TmFeGa4 (Cmcm)

The starting structure is that of NdNiGa4 (Cmcm), with Nd replaced by Tm, and Ni replaced by Fe.

VASP relaxed the atoms and the lattice in PBE, with PBE PAW potentials (Fe_pv, Ga_d, Tm_3), a 520 eV cutoff, Gaussian smearing of 0.1 eV and 7×4×7 k-points along the computed cell's own vectors. The spins are collinear and spin–orbit coupling is left out, so no moment has an orbital part. An atom's moment is the part within a sphere round it, so the atoms' moments needn't add up to the cell's. In a test, such moments on V to Ni lay typically 0.2 to 0.4 μB from measured ordered moments. In a test, a search of spin orders like the one below ended with antiparallel spins for three in four known antiferromagnets, and with parallel ones for seven in eight ferromagnets.

Computing times, on virtual CPUs of a shared Intel Xeon server
Method | k-points | Work | Runs | Total CPU time
PBE (VASP) | 7×4×7 | 1 cell of 12 atoms, relaxed | 8 | 13 h
A total includes any relaxation, mostly from another method's geometry, and further runs for band edges, spin states, other properties or references, whose cells and meshes can differ.

The 4f electrons of Tm are frozen in the core, as in Tm³⁺, so no computed moment includes theirs. By Hund's rules the free ion has 7 μB, from spin and orbit together, and a crystal's field can lower that. The PBE formation energy is against the pure elements, each relaxed by the same method, and has no fitted corrections. In a test on known compounds, such values lay typically 0.05 eV per atom from measured enthalpies, and over 0.18 in one case of ten. It doesn't show whether the crystal is stable against other compounds.

Net spin moment of the 12-atom cell, without the 4f electrons of Tm: PBE gives 0.00 μB
Formation energy: PBE gives −0.360 eV/atom
Volume: PBE gives 17.11 Å³ per atom

In PBE the state given has antiparallel spins that cancel, and no gap or one of under 0.1 eV. Its spins started with sizes of 3 μB on Fe. The crystal was first relaxed from a start with parallel spins, and two other patterns of signs were then tried at that geometry. The lower lay 7 meV per atom of Fe below the first state, so it was relaxed in its turn and is the one given. The first had no atom with a moment of 0.1 μB or more, with a net moment of 0.00 μB for this cell. So small a difference leaves the true order open. The relaxation kept the symmetry of the atoms and their starting spins. Any distortions of under 0.02 Å were then averaged out.

The crystal is orthorhombic (Cmcm). Its 12-atom cell in extended XYZ format, in Å:
12
Lattice="4.0729 0 0 0 0 6.5199 2.0365 -7.7302 0" pbc="T T T"
Fe 2.036 -3.483 4.89
Fe 4.073 -4.248 1.63
Ga 0 0 0
Ga 0 0 3.26
Ga 2.036 -1.107 4.89
Ga 4.073 -6.624 1.63
Ga 4.073 -2.856 6.192
Ga 2.036 -4.874 0.328
Ga 4.073 -2.856 3.588
Ga 2.036 -4.874 2.932
Tm 4.073 -5.829 4.89
Tm 2.036 -1.901 1.63

Spin moments in μB, without the 4f electrons of Tm, in the same order of atoms:
PBE: 0.79 −0.79 0.00 0.00 −0.01 0.01 0.00 0.00 0.00 0.00 0.01 −0.01